Crystal record: HfTiVN3 (C2/m)

HfTiVN3 was built from HfTiVN3 (Imm2; itself made from TiN by substitution) by rearranging the Ti and V atoms into a pattern of space group C2/m.

We optimised the atoms and lattice with plane-wave PBE in VASP, keeping the symmetry. We then ran LAK (VASP) on the result. For comparison we relaxed it with the machine-learned potential PET-OMat-S.

Computing times, on virtual CPUs of a shared server
Method | k-points | One run
PBE (VASP) | 7×7×6 | 4 min on 8 CPUs
LAK (VASP) | 7×7×6 | 6.6 min on 12 CPUs
PET-OMat-S | n/a | under 1 s on 1 CPU
One run is the wall time to compute the 12-atom cell from scratch, at fixed geometry with those k-points, plus any analysis of its bands, orbitals and charges, which differs between methods.

The density of states is a broadened average over interpolated bands, and can be 20% or more from the value at the Fermi level itself. Bulk HfTiVN3 (C2/m order) was computed with parallel spins. At its relaxed geometry under PBE, one antiparallel start ends within 15 meV per magnetic atom, so the true order is left open. The k-mesh alone can make changes of about 3% in the density of states, so its trend here is hardly resolved.

The crystal is monoclinic, C2/m (No. 12), with a = 5.294 Å, b = 9.236 Å, c = 5.281 Å, β = 109.2°. Its sites are N 4i (0.252, 0, 0.252), 8j (0.248, 0.330, 0.250); Ti 4g (0, 0.173, 0); V 4h (0, 0.322, 1/2); Hf 2b (0, 1/2, 0), 2c (0, 0, 1/2).

Property | Method and value
Formation energy (eV/atom) | PBE gives −1.473, PET-OMat-S gives −1.523
Spin moment per atom (μB) | PBE gives 0.09, LAK gives 0.27
Volume per atom (Å³) | PBE gives 10.16, PET-OMat-S gives 10.19
Density of states within 0.4 eV of E_F (states/eV per atom) | PBE gives 0.51, LAK gives 0.35

It has no band gap in PBE, and the states at the Fermi level are mainly V d and Ti d. In Quantum ESPRESSO, PBE converged to another spin state.

At 0 K, PET-OMat-S finds it unstable, with imaginary vibration at the zone centre (down to 77i cm⁻¹).